Relaxed structures: GaAl5N6

One point defect at a time was put into GaAl5N6: N vacancy (site 2 of 6); N vacancy (site 4 of 6); Al vacancy (site 5 of 5). The perfect cell has 48 atoms. Its lattice was held, and the atoms relaxed.

A neutral N vacancy (site 2 of 6) in GaAl5N6 (P3m1), 48-atom cell, spin-polarized, relaxed in r2SCAN (VASP):
{"group": "P3m1", "cell": {"a": 6.237, "c": 15.05}, "sites": [["Al", "1a", 0, 0, 0.009], ["Al", "1a", 0, 0, 0.333], ["Al", "1a", 0, 0, 0.6632], ["Al", "1c", "2/3", "1/3", 0.1682], ["Al", "1c", "2/3", "1/3", 0.4979], ["Al", "3d", 0.0002, 0.5001, 0.6634], ["Al", "3d", 0.1653, 0.3306, 0.1663], ["Al", "3d", 0.1668, 0.3336, 0.4981], ["Al", "3d", 0.5002, 0.0005, 0.3323], ["Al", "3d", 0.5006, 0.0013, 0.0035], ["Ga", "1c", "2/3", "1/3", 0.8338], ["Ga", "3d", 0.1662, 0.3324, 0.8346], ["N", "1a", 0, 0, 0.4589], ["N", "1a", 0, 0, 0.7892], ["N", "1c", "2/3", "1/3", 0.294], ["N", "1c", "2/3", "1/3", 0.6242], ["N", "1c", "2/3", "1/3", 0.9644], ["N", "3d", 0.0002, 0.5001, 0.4585], ["N", "3d", 0.0004, 0.5002, 0.7895], ["N", "3d", 0.166, 0.332, 0.293], ["N", "3d", 0.1661, 0.3322, 0.9661], ["N", "3d", 0.1667, 0.3334, 0.6242], ["N", "3d", 0.5008, 0.0015, 0.1289]]}

A neutral N vacancy (site 2 of 6) in GaAl5N6 (P3m1), 48-atom cell, spin-polarized, relaxed in PBEsol (Quantum ESPRESSO):
{"group": "P3m1", "cell": {"a": 6.25, "c": 15.076}, "sites": [["Al", "1a", 0, 0, 0.0081], ["Al", "1a", 0, 0, 0.333], ["Al", "1a", 0, 0, 0.6635], ["Al", "1c", "2/3", "1/3", 0.1682], ["Al", "1c", "2/3", "1/3", 0.4979], ["Al", "3d", 0.0001, 0.5, 0.6636], ["Al", "3d", 0.1647, 0.3294, 0.1663], ["Al", "3d", 0.1668, 0.3336, 0.4982], ["Al", "3d", 0.5001, 0.0002, 0.3323], ["Al", "3d", 0.5006, 0.0013, 0.0032], ["Ga", "1c", "2/3", "1/3", 0.8339], ["Ga", "3d", 0.1663, 0.3326, 0.8345], ["N", "1a", 0, 0, 0.459], ["N", "1a", 0, 0, 0.7897], ["N", "1c", "2/3", "1/3", 0.2941], ["N", "1c", "2/3", "1/3", 0.6243], ["N", "1c", "2/3", "1/3", 0.9641], ["N", "3d", 0.0002, 0.5001, 0.4586], ["N", "3d", 0.0003, 0.5001, 0.79], ["N", "3d", 0.166, 0.332, 0.293], ["N", "3d", 0.1661, 0.3322, 0.9656], ["N", "3d", 0.1667, 0.3334, 0.6244], ["N", "3d", 0.5007, 0.0014, 0.1288]]}

A neutral N vacancy (site 4 of 6) in GaAl5N6 (P3m1), 48-atom cell, spin-polarized, relaxed in r2SCAN (VASP):
{"group": "P3m1", "cell": {"a": 6.237, "c": 15.05}, "sites": [["Al", "1a", 0, 0, 0.003], ["Al", "1a", 0, 0, 0.3378], ["Al", "1a", 0, 0, 0.6627], ["Al", "1c", "2/3", "1/3", 0.1683], ["Al", "1c", "2/3", "1/3", 0.4985], ["Al", "3d", 0.0001, 0.5, 0.0031], ["Al", "3d", 0.1652, 0.3304, 0.497], ["Al", "3d", 0.1663, 0.3326, 0.1688], ["Al", "3d", 0.5001, 0.0003, 0.6625], ["Al", "3d", 0.5006, 0.0011, 0.3337], ["Ga", "1c", "2/3", "1/3", 0.8334], ["Ga", "3d", 0.1667, 0.3335, 0.8334], ["N", "1a", 0, 0, 0.1292], ["N", "1a", 0, 0, 0.7886], ["N", "1c", "2/3", "1/3", 0.2941], ["N", "1c", "2/3", "1/3", 0.6242], ["N", "1c", "2/3", "1/3", 0.9647], ["N", "3d", 0.0001, 0.5, 0.7885], ["N", "3d", 0.0002, 0.5001, 0.1295], ["N", "3d", 0.1662, 0.3324, 0.6234], ["N", "3d", 0.1663, 0.3326, 0.2953], ["N", "3d", 0.1667, 0.3334, 0.9645], ["N", "3d", 0.5006, 0.0011, 0.4591]]}

A neutral N vacancy (site 4 of 6) in GaAl5N6 (P3m1), 48-atom cell, spin-polarized, relaxed in PBEsol (Quantum ESPRESSO):
{"group": "P3m1", "cell": {"a": 6.25, "c": 15.076}, "sites": [["Al", "1a", 0, 0, 0.0027], ["Al", "1a", 0, 0, 0.3387], ["Al", "1a", 0, 0, 0.6633], ["Al", "1c", "2/3", "1/3", 0.1681], ["Al", "1c", "2/3", "1/3", 0.4985], ["Al", "3d", 0.0001, 0.5001, 0.0029], ["Al", "3d", 0.1647, 0.3294, 0.4967], ["Al", "3d", 0.1662, 0.3325, 0.1687], ["Al", "3d", 0.5001, 0.0003, 0.6626], ["Al", "3d", 0.5006, 0.0013, 0.3336], ["Ga", "1c", "2/3", "1/3", 0.8334], ["Ga", "3d", 0.1668, 0.3336, 0.8335], ["N", "1a", 0, 0, 0.1289], ["N", "1a", 0, 0, 0.7893], ["N", "1c", "2/3", "1/3", 0.2939], ["N", "1c", "2/3", "1/3", 0.6244], ["N", "1c", "2/3", "1/3", 0.9642], ["N", "3d", 0.0002, 0.5001, 0.7889], ["N", "3d", 0.0003, 0.5002, 0.1293], ["N", "3d", 0.166, 0.332, 0.6234], ["N", "3d", 0.1661, 0.3322, 0.2954], ["N", "3d", 0.1667, 0.3334, 0.9641], ["N", "3d", 0.5006, 0.0013, 0.4592]]}
